Relaxed structures: InGa3P2As2

In InGa3P2As2, every As atom was replaced by Sb or Bi. Each began in the structure of InGa3P2As2, and the atoms and the lattice relaxed within its symmetry.

InGa3P2As2 (Amm2), relaxed in HSE06 (our DFT code):
{"group": "Amm2", "cell": {"a": 4.018, "b": 8.024, "c": 11.391}, "sites": [["As", "4d", 0, 0.2409, 0.13], ["Ga", "2a", 0, 0, 0.9961], ["Ga", "4e", 0.5, 0.2498, 0.754], ["In", "2a", 0, 0, 0.496], ["P", "2b", 0.5, 0, 0.3647], ["P", "2b", 0.5, 0, 0.8753]]}

InGa3P2As2 (Amm2), relaxed in optB88-vdW (CP2K):
{"group": "Amm2", "cell": {"a": 4.08, "b": 8.131, "c": 11.564}, "sites": [["As", "4d", 0, 0.2419, 0.1302], ["Ga", "2a", 0, 0, 0.9968], ["Ga", "4e", 0.5, 0.2482, 0.7539], ["In", "2a", 0, 0, 0.4947], ["P", "2b", 0.5, 0, 0.3637], ["P", "2b", 0.5, 0, 0.8765]]}

InGa3P2Sb2 (Amm2), relaxed in PBEsol (our DFT code):
{"group": "Amm2", "cell": {"a": 4.166, "b": 8.275, "c": 11.825}, "sites": [["Ga", "2a", 0, 0, 0.988], ["Ga", "4e", 0.5, 0.2485, 0.7625], ["In", "2a", 0, 0, 0.4855], ["P", "2b", 0.5, 0, 0.3646], ["P", "2b", 0.5, 0, 0.8765], ["Sb", "4d", 0, 0.2428, 0.1302]]}

InGa3P2Sb2 (Amm2), relaxed in LDA (VASP):
{"group": "Amm2", "cell": {"a": 4.132, "b": 8.206, "c": 11.727}, "sites": [["Ga", "2a", 0, 0, 0.9879], ["Ga", "4e", 0.5, 0.2486, 0.7625], ["In", "2a", 0, 0, 0.4857], ["P", "2b", 0.5, 0, 0.3646], ["P", "2b", 0.5, 0, 0.8764], ["Sb", "4d", 0, 0.2426, 0.1302]]}

InGa3P2Sb2 (Amm2), relaxed in HSE06 (our DFT code):
{"group": "Amm2", "cell": {"a": 4.184, "b": 8.318, "c": 11.874}, "sites": [["Ga", "2a", 0, 0, 0.9885], ["Ga", "4e", 0.5, 0.2489, 0.7622], ["In", "2a", 0, 0, 0.4859], ["P", "2b", 0.5, 0, 0.365], ["P", "2b", 0.5, 0, 0.8763], ["Sb", "4d", 0, 0.243, 0.13]]}

InGa3P2Bi2 (Amm2), relaxed in PBEsol (our DFT code):
{"group": "Amm2", "cell": {"a": 4.238, "b": 8.335, "c": 12.149}, "sites": [["Bi", "4d", 0, 0.2424, 0.1307], ["Ga", "2a", 0, 0, 0.9829], ["Ga", "4e", 0.5, 0.2479, 0.766], ["In", "2a", 0, 0, 0.4815], ["P", "2b", 0.5, 0, 0.3653], ["P", "2b", 0.5, 0, 0.8769]]}

InGa3P2Bi2 (Amm2), relaxed in LDA (VASP):
{"group": "Amm2", "cell": {"a": 4.205, "b": 8.274, "c": 12.052}, "sites": [["Bi", "4d", 0, 0.2425, 0.1306], ["Ga", "2a", 0, 0, 0.9828], ["Ga", "4e", 0.5, 0.2478, 0.7663], ["In", "2a", 0, 0, 0.4813], ["P", "2b", 0.5, 0, 0.3651], ["P", "2b", 0.5, 0, 0.877]]}

InGa3P2Bi2 (Amm2), relaxed in HSE06 (our DFT code):
{"group": "Amm2", "cell": {"a": 4.246, "b": 8.413, "c": 12.14}, "sites": [["Bi", "4d", 0, 0.2439, 0.13], ["Ga", "2a", 0, 0, 0.9853], ["Ga", "4e", 0.5, 0.2484, 0.7654], ["In", "2a", 0, 0, 0.482], ["P", "2b", 0.5, 0, 0.3652], ["P", "2b", 0.5, 0, 0.8767]]}

InGa3P2Sb2 (Amm2), held on the lattice of InGa3P2As2, relaxed in r2SCAN (our DFT code):
{"group": "Amm2", "cell": {"a": 4.011, "b": 8.011, "c": 11.371}, "sites": [["Ga", "2a", 0, 0, 0.9885], ["Ga", "4e", 0.5, 0.2457, 0.7636], ["In", "2a", 0, 0, 0.484], ["P", "2b", 0.5, 0, 0.3616], ["P", "2b", 0.5, 0, 0.878], ["Sb", "4d", 0, 0.2434, 0.1303]]}

InGa3P2Sb2 (Amm2), held on the lattice of InGa3P2As2, relaxed in PBEsol (our DFT code):
{"group": "Amm2", "cell": {"a": 4.002, "b": 7.989, "c": 11.337}, "sites": [["Ga", "2a", 0, 0, 0.9886], ["Ga", "4e", 0.5, 0.2449, 0.7639], ["In", "2a", 0, 0, 0.4834], ["P", "2b", 0.5, 0, 0.361], ["P", "2b", 0.5, 0, 0.8785], ["Sb", "4d", 0, 0.2437, 0.1303]]}

InGa3P2Sb2 (Amm2), held on the lattice of InGa3P2As2, relaxed in LDA (VASP):
{"group": "Amm2", "cell": {"a": 3.97, "b": 7.925, "c": 11.245}, "sites": [["Ga", "2a", 0, 0, 0.9883], ["Ga", "4e", 0.5, 0.2449, 0.764], ["In", "2a", 0, 0, 0.4835], ["P", "2b", 0.5, 0, 0.361], ["P", "2b", 0.5, 0, 0.8785], ["Sb", "4d", 0, 0.2436, 0.1303]]}

InGa3P2Sb2 (Amm2), held on the lattice of InGa3P2As2, relaxed in HSE06 (our DFT code):
{"group": "Amm2", "cell": {"a": 4.019, "b": 8.025, "c": 11.387}, "sites": [["Ga", "2a", 0, 0, 0.9883], ["Ga", "4e", 0.5, 0.2461, 0.7635], ["In", "2a", 0, 0, 0.4845], ["P", "2b", 0.5, 0, 0.3624], ["P", "2b", 0.5, 0, 0.8777], ["Sb", "4d", 0, 0.2432, 0.1301]]}

InGa3P2Sb2 (Amm2), held on the lattice of InGa3P2As2, relaxed in optB88-vdW (CP2K):
{"group": "Amm2", "cell": {"a": 4.081, "b": 8.132, "c": 11.561}, "sites": [["Ga", "2a", 0, 0, 0.9874], ["Ga", "4e", 0.5, 0.2462, 0.7637], ["In", "2a", 0, 0, 0.4847], ["P", "2b", 0.5, 0, 0.3626], ["P", "2b", 0.5, 0, 0.8774], ["Sb", "4d", 0, 0.2429, 0.1303]]}
